Magnetic moments of MnSO3F (P21/c)

The starting structure is that of FeSeO3F (P21/c), with Fe replaced by Mn, and Se replaced by S.

Method
VASP relaxed the atoms and the lattice in PBE+U, with PBE PAW potentials (O, F, S, Mn_pv), a 520 eV cutoff, Gaussian smearing of 0.05 eV, U = 3.9 eV on Mn d and 5×4×2 k-points along the computed cell's own vectors. r2SCAN was run once at that geometry, with no U, from the same starting spins. The spins are collinear and spin–orbit coupling is left out, so no moment has an orbital part. An atom's moment is the part within a sphere round it, so the atoms' moments needn't add up to the cell's. In a test, such moments on V to Ni lay typically 0.2 to 0.4 μB from measured ordered moments. In a test, a search of spin orders like the one below ended with antiparallel spins for three in four known antiferromagnets, and with parallel ones for seven in eight ferromagnets.

Computing times, on virtual CPUs of a shared server
Method | k-points | Work | Runs | Total CPU time
PBE+U (VASP) | 5×4×2 | 1 cell of 24 atoms, relaxed | 5 | 4.3 h
r2SCAN (VASP) | 5×4×2 | 1 cell of 24 atoms, fixed geometry | 1 | 2 h
A total includes any relaxation, mostly from another method's geometry, and further runs for band edges, spin states, other properties or references, whose cells and meshes can differ.

The PBE+U formation energy is against the pure elements, each relaxed by the same method but with no U on Mn. It includes the fitted corrections of Wang et al. (2021) that the Materials Project uses: −0.687 eV for each O, −0.462 eV for each F and −1.668 eV for each Mn. In a test on known compounds, such values lay typically 0.05 eV per atom from measured enthalpies, and over 0.18 in one case of ten. It doesn't show whether the crystal is stable against other compounds.

Structure
The crystal is monoclinic, P21/c (No. 14), with a = 5.051 Å, b = 5.690 Å, c = 12.836 Å, β = 108.1°. These and the sites are of the conventional cell, and the computed one has 24 atoms.

Element | Site | Position | Spin moment in PBE+U (μB) | Spin moment in r2SCAN (μB)
O | 4e | 0.0002, 0.0987, 0.1548 | −0.13 | −0.11
O | 4e | 0.3757, 0.9584, 0.0822 | −0.11 | −0.10
O | 4e | 0.5940, 0.3881, 0.2247 | −0.13 | −0.12
F | 4e | 0.2492, 0.0829, 0.4735 | 0.02 | 0.05
S | 4e | 0.2097, 0.9096, 0.1616 | −0.17 | −0.15
Mn | 4e | 0.6178, 0.2669, 0.0674 | 4.54 | 4.41

Results
Property | Method and value
Net spin moment of the 24-atom cell | PBE+U gives 16.00 μB, r2SCAN gives 16.00 μB
Formation energy | PBE+U gives −1.955 eV/atom
Volume | PBE+U gives 14.61 Å³ per atom

In PBE+U the state given has parallel spins, and a gap at the computed k-points. Its spins started with sizes of 5 μB on Mn. The crystal was first relaxed from a start with parallel spins, and two other patterns of signs were then tried at that geometry. The first state is the one given. The nearest other had antiparallel spins that cancel, and lay 15 meV per atom of Mn above it. An order that wasn't tried may lie lower. The relaxation kept the symmetry of the atoms and their starting spins. Any distortions of under 0.02 Å were then averaged out.